Relaxed structures: LaAu2Ge2

One point defect at a time was put into LaAu2Ge2: La vacancy; Au vacancy. The perfect cell has 25 atoms. Its lattice was held, and the atoms relaxed.

LaAu2Ge2 (I4/mmm), relaxed in r2SCAN:
{"group": "I4/mmm", "cell": {"a": 4.465, "c": 10.508}, "sites": [["Au", "4d", 0, 0.5, 0.25], ["Ge", "4e", 0, 0, 0.3824], ["La", "2a", 0, 0, 0]]}

A neutral La vacancy in LaAu2Ge2 (I4/mmm), 25-atom cell, relaxed in r2SCAN:
{"group": "I4/m", "cell": {"a": 9.983, "c": 10.508}, "sites": [["Au", "4d", 0, 0.5, 0.25], ["Au", "16i", 0.0996, 0.7984, 0.2555], ["Ge", "4e", 0, 0, 0.3826], ["Ge", "16i", 0.0976, 0.2956, 0.1179], ["La", "8h", 0.1031, 0.3027, 0.5]]}

A neutral La vacancy in LaAu2Ge2 (I4/mmm), 25-atom cell, relaxed in PBEsol:
{"group": "I4/m", "cell": {"a": 9.865, "c": 10.467}, "sites": [["Au", "4d", 0, 0.5, 0.25], ["Au", "16i", 0.1008, 0.7981, 0.2554], ["Ge", "4e", 0, 0, 0.3824], ["Ge", "16i", 0.0965, 0.2953, 0.1179], ["La", "8h", 0.1022, 0.302, 0.5]]}

A neutral Au vacancy in LaAu2Ge2 (I4/mmm), 25-atom cell, relaxed in r2SCAN:
{"group": "I-4", "cell": {"a": 9.983, "c": 10.508}, "sites": [["Au", "2a", 0, 0, 0], ["Au", "8g", 0.0959, 0.289, 0.5038], ["Au", "8g", 0.1004, 0.3013, 0.0053], ["Ge", "4f", 0, 0.5, 0.6308], ["Ge", "8g", 0.0936, 0.8094, 0.3676], ["Ge", "8g", 0.1031, 0.7961, 0.1311], ["La", "2c", 0, 0.5, 0.25], ["La", "8g", 0.1008, 0.8002, 0.7503]]}

A neutral Au vacancy in LaAu2Ge2 (I4/mmm), 25-atom cell, relaxed in PBEsol:
{"group": "I-4", "cell": {"a": 9.865, "c": 10.467}, "sites": [["Au", "2a", 0, 0, 0], ["Au", "8g", 0.0973, 0.2921, 0.5027], ["Au", "8g", 0.1039, 0.3018, 0.0061], ["Ge", "4f", 0, 0.5, 0.6305], ["Ge", "8g", 0.0903, 0.8163, 0.3697], ["Ge", "8g", 0.1015, 0.7963, 0.1322], ["La", "2c", 0, 0.5, 0.25], ["La", "8g", 0.101, 0.7989, 0.7515]]}
